Relaxed structures: InAlN2

A uniaxial stress strained InAlN2 along [010]. Positive strain is tensile. Indices refer to the conventional cell of the ordered crystal (Pna21). The atoms and the rest of the lattice relaxed, so that the only stress is the imposed one.

InAlN2 (Pna21), -1% uniaxial strain along [010], relaxed in r2SCAN (VASP):
{"group": "Pna2_1", "cell": {"a": 5.735, "b": 6.58, "c": 5.373}, "sites": [["Al", "4a", 0.076, 0.1256, 0.0046], ["In", "4a", 0.0922, 0.6234, 0.0026], ["N", "4a", 0.0602, 0.1032, 0.355], ["N", "4a", 0.1058, 0.6471, 0.4078]]}

InAlN2 (Pna21), -1% uniaxial strain along [010], relaxed in PBE (VASP):
{"group": "Pna2_1", "cell": {"a": 5.782, "b": 6.631, "c": 5.423}, "sites": [["Al", "4a", 0.0761, 0.1256, 0.0047], ["In", "4a", 0.0921, 0.6234, 0.0029], ["N", "4a", 0.0603, 0.1031, 0.3548], ["N", "4a", 0.1059, 0.6473, 0.4077]]}

InAlN2 (Pna21), +1% uniaxial strain along [010], relaxed in r2SCAN (VASP):
{"group": "Pna2_1", "cell": {"a": 5.694, "b": 6.713, "c": 5.35}, "sites": [["Al", "4a", 0.0759, 0.1255, 0.0043], ["In", "4a", 0.0896, 0.6237, 0.0008], ["N", "4a", 0.0582, 0.1027, 0.3564], ["N", "4a", 0.1031, 0.6475, 0.4084]]}

InAlN2 (Pna21), +1% uniaxial strain along [010], relaxed in PBE (VASP):
{"group": "Pna2_1", "cell": {"a": 5.743, "b": 6.765, "c": 5.4}, "sites": [["Al", "4a", 0.076, 0.1255, 0.0044], ["In", "4a", 0.0897, 0.6237, 0.0012], ["N", "4a", 0.0583, 0.1025, 0.3561], ["N", "4a", 0.1032, 0.6477, 0.4083]]}

InAlN2 (Pna21), +2% uniaxial strain along [010], relaxed in r2SCAN (VASP):
{"group": "Pna2_1", "cell": {"a": 5.674, "b": 6.78, "c": 5.338}, "sites": [["Al", "4a", 0.0758, 0.1255, 0.0042], ["In", "4a", 0.0884, 0.6238, 0.9999], ["N", "4a", 0.0572, 0.1024, 0.3571], ["N", "4a", 0.1017, 0.6477, 0.4088]]}

InAlN2 (Pna21), +2% uniaxial strain along [010], relaxed in PBE (VASP):
{"group": "Pna2_1", "cell": {"a": 5.722, "b": 6.832, "c": 5.388}, "sites": [["Al", "4a", 0.076, 0.1255, 0.0042], ["In", "4a", 0.0887, 0.6238, 0.0004], ["N", "4a", 0.0572, 0.1023, 0.3568], ["N", "4a", 0.1019, 0.6478, 0.4086]]}

InAlN2 (Pna21), +2% uniaxial strain along [010], other dimensions held, relaxed in r2SCAN (VASP):
{"group": "Pna2_1", "cell": {"a": 5.715, "b": 6.78, "c": 5.361}, "sites": [["Al", "4a", 0.0758, 0.1255, 0.0042], ["In", "4a", 0.0891, 0.6238, 0.0001], ["N", "4a", 0.0579, 0.1025, 0.357], ["N", "4a", 0.1026, 0.6476, 0.4087]]}

InAlN2 (Pna21), +2% uniaxial strain along [010], other dimensions held, relaxed in PBE (VASP):
{"group": "Pna2_1", "cell": {"a": 5.762, "b": 6.832, "c": 5.412}, "sites": [["Al", "4a", 0.0759, 0.1255, 0.0042], ["In", "4a", 0.0893, 0.6238, 0.0006], ["N", "4a", 0.0579, 0.1024, 0.3566], ["N", "4a", 0.1027, 0.6478, 0.4086]]}
